Relaxed structures: LaNiC2

The outermost plane of C on both faces of a (010) film of LaNiC2 was replaced by B or Si. The film has 16 atoms in its cell. They relaxed, at the in-plane lattice that an earlier step gave it.

A (010) film of LaNiC2, about 9 Å thick (on the ordered crystal's own axes), relaxed in PBE (GPAW):
16
Lattice="6.1421 0 0 0 3.9907 0 0 0 21.2206" pbc="T T F"
C 1.104 1.995 6.663
La 3.004 0 7.099
Ni 5.446 1.995 7.272
C 1.362 1.995 7.968
C 4.266 1.995 8.75
La 0.001 0 9.45
Ni 2.417 1.995 9.505
C 4.328 1.995 10.124
C 1.257 1.995 11.097
Ni 5.488 1.995 11.716
La 3.072 0 11.77
C 1.194 1.995 12.471
C 4.433 1.995 13.253
Ni 2.375 1.995 13.948
La 6.075 0 14.121
C 4.176 1.995 14.558

A (010) film of LaNiC2, about 9 Å thick (on the ordered crystal's own axes), relaxed in PBEsol (CP2K):
16
Lattice="6.1421 0 0 0 3.9907 0 0 0 21.2206" pbc="T T F"
C 1.074 1.995 6.722
La 3.011 0 7.177
Ni 5.442 1.995 7.317
C 1.375 1.995 8.019
C 4.263 1.995 8.764
La 0.01 0 9.471
Ni 2.429 1.995 9.527
C 4.325 1.995 10.144
C 1.254 1.995 11.076
Ni 5.5 1.995 11.694
La 3.081 0 11.75
C 1.192 1.995 12.456
C 4.446 1.995 13.202
Ni 2.371 1.995 13.904
La 6.082 0 14.044
C 4.145 1.995 14.499

A (010) film of LaNiC2, about 9 Å thick (on the ordered crystal's own axes), with Si for the outermost C, spin-polarized, relaxed in PBE (GPAW):
16
Lattice="6.1421 0 0 0 3.9907 0 0 0 20.8944" pbc="T T F"
Si 1.006 1.995 5.806
La 3.141 0 6.921
Ni 5.443 1.995 7.234
C 1.36 1.995 7.628
C 4.257 1.995 8.689
La 0.063 0 9.23
Ni 2.379 1.995 9.281
C 4.279 1.995 10.048
C 1.208 1.995 10.847
Ni 5.45 1.995 11.613
La 3.134 0 11.664
C 1.186 1.995 12.205
C 4.431 1.995 13.266
Ni 2.372 1.995 13.66
La 0.07 0 13.973
Si 4.077 1.995 15.089

A (010) film of LaNiC2, about 9 Å thick (on the ordered crystal's own axes), with Si for the outermost C, spin-polarized, relaxed in PBEsol (CP2K) (doubtful):
16
Lattice="6.1421 0 0 0 3.9907 0 0 0 20.8944" pbc="T T F"
Si 1.016 1.995 5.857
La 3.137 0 6.999
Ni 5.477 1.995 7.313
C 1.361 1.995 7.676
C 4.243 1.995 8.701
La 0.051 0 9.271
Ni 2.376 1.995 9.296
C 4.267 1.995 10.069
C 1.196 1.995 10.826
La 3.122 0 11.623
Ni 5.448 1.995 11.598
C 1.172 1.995 12.193
C 4.432 1.995 13.218
Ni 2.406 1.995 13.581
La 0.066 0 13.895
Si 4.087 1.995 15.038
